Tetragonal La2ScAu from first principles

This crystal was modelled from La2ScAg (P4mm) by replacing Ag by Au.

Our DFT code relaxed the cell in PBEsol, with our DFT code's soft PAW datasets, plane waves to 420 eV, Gaussian smearing of 0.1 eV. A copy was also relaxed with the hybrid HSE06 (our DFT code).

Computing times, on virtual CPUs of a shared AMD EPYC server
Method | k-points | One run
PBEsol (our DFT code) | 10×10×4 | 29 s on 1 CPU
SCAN (VASP) | 10×10×4 | not given
HSE06 (our DFT code) | 8×8×3 | 74 s on 2 CPUs
One run is the wall time to compute the 4-atom cell from scratch, at fixed geometry with those k-points, plus any analysis of its bands, orbitals and charges, which differs between methods.

PBEsol: This metal's shear constants change too much with the k-mesh or smearing to give. The plasma energy is the unscreened one, from the bands' slopes on the Fermi surface, which was sampled on a fine grid of its own, and not on the k-mesh. It is not the plasmon's energy, which is shifted by transitions between bands. Among metals that have been measured, Drude fits to optical data mostly come within 10% of such values for simple and noble metals. They are up to about 40% lower for transition metals and their compounds, and lower still for strongly correlated ones. The mean over directions is a root mean square. Spin-orbit coupling can matter with Au: in tests on metals with 5d elements, it lowered the plasma energy by 5% typically and 17% at most. The product ρλ of resistivity and mean free path follows from the Fermi surface alone, which was sampled on a fine grid of its own, and not on the k-mesh. It assumes one mean free path λ for all electrons, and gives neither ρ nor λ by itself. The smaller it is, the less resistivity a thin film's or wire's surfaces add. As a guide to real films it is rough: among metals that have been measured, fits to resistivity against thickness match it for some, and are larger for most, at times tenfold. The mean over directions is a harmonic one. Spin-orbit coupling can matter with Au: in tests on W and Pt, it raised ρλ by 10 to 25%. HSE06 tends to make a metal's bands too wide and its moments too large, so a GGA is often nearer to measurement.

{"space_group": "P4mm (No. 99)", "abc_angstrom": [3.554, 3.554, 8.367], "angles": [90, 90, 90], "sites": [["Sc", "1a", 0, 0, 0.5939], ["Au", "1b", 0.5, 0.5, 0.7505], ["La", "1a", 0, 0, 0.0012], ["La", "1b", 0.5, 0.5, 0.3093]]}

Property | Method and value
Formation energy (eV/atom) | PBEsol gives −0.368, HSE06 gives −0.376
Volume per atom (Å³) | PBEsol gives 26.43, HSE06 gives 29.40
Drude plasma energy (mean over directions), in eV | PBEsol gives 4.06
Resistivity times mean free path, ρλ (mean over directions), in 10⁻¹⁶ Ω m² | PBEsol gives 10.8

It has no band gap in PBEsol, and the states at the Fermi level are mainly La d and Sc d. It has none in HSE06 either. SCAN in the program VASP disagrees on the formation energy, giving −0.510 eV/atom. r2SCAN-L in the program VASP has no result, as it failed a test of convergence.

At 0 K, PBEsol finds an imaginary vibration in a supercell of 128 atoms, which may only come from too few k-points, though PBEsol in the program VASP finds no imaginary vibration at the zone centre.